MnHg2F6 (P42/mnm)

The starting structure is that of Li2VF6 (P42/mnm), with V replaced by Mn, and Li replaced by Hg.

Method
VASP relaxed the atoms and the lattice in PBE+U, with PBE PAW potentials (F, Mn_pv, Hg), a 520 eV cutoff, Gaussian smearing of 0.05 eV, U = 3.9 eV on Mn d and 5×5×2 k-points along the computed cell's own vectors. r2SCAN was run once at that geometry, with no U, from the same starting spins. The spins are collinear and spin–orbit coupling is left out, so no moment has an orbital part. An atom's moment is the part within a sphere round it, so the atoms' moments needn't add up to the cell's. In a test, such moments on V to Ni lay typically 0.2 to 0.4 μB from measured ordered moments. In a test, a search of spin orders like the one below ended with antiparallel spins for three in four known antiferromagnets, and with parallel ones for seven in eight ferromagnets.

Computing times, on virtual CPUs of a shared Intel Xeon server
Method | k-points | Work | Runs | Total CPU time
PBE+U (VASP) | 5×5×2 | 1 cell of 18 atoms, relaxed | 3 | 58 min
r2SCAN (VASP) | 5×5×2 | 1 cell of 18 atoms, fixed geometry | 1 | 2.1 h
A total includes any relaxation, mostly from another method's geometry, and further runs for band edges, spin states, other properties or references, whose cells and meshes can differ.

The PBE+U formation energy is against the pure elements, each relaxed by the same method but with no U on Mn. It includes the fitted corrections of Wang et al. (2021) that the Materials Project uses: −0.462 eV for each F and −1.668 eV for each Mn. In a test on known compounds, such values lay typically 0.05 eV per atom from measured enthalpies, and over 0.18 in one case of ten. It doesn't show whether the crystal is stable against other compounds.

Results
Property | Method and value
Net spin moment of the 18-atom cell | PBE+U gives 10.00 μB, r2SCAN gives 9.97 μB
Formation energy | PBE+U gives −2.116 eV/atom
Volume | PBE+U gives 16.23 Å³ per atom

In PBE+U the state given has parallel spins, and a gap at the computed k-points. Its spins started with sizes of 5 μB on Mn. The crystal was first relaxed from a start with parallel spins, and one other pattern of signs was then tried at that geometry. The first state is the one given. The other had antiparallel spins that cancel, and lay within 1 meV per atom of Mn of it, above or below. So small a difference leaves the true order open. The relaxation kept the symmetry of the atoms and their starting spins. Any distortions of under 0.02 Å were then averaged out.

Structure
The crystal is tetragonal, P42/mnm (No. 136), with a = 5.205 Å, c = 10.784 Å. These and the sites are of the conventional cell, and the computed one has 18 atoms.

Element | Site | Position | Spin moment in PBE+U (μB) | Spin moment in r2SCAN (μB)
F | 8j | 0.3136, 0.3136, 0.3458 | 0.02 | 0.02
F | 4f | 0.2902, 0.2902, 0 | 0.01 | 0.02
Mn | 2a | 0, 0, 0 | 4.66 | 4.58
Hg | 4e | 0, 0, 0.3341 | 0.02 | 0.02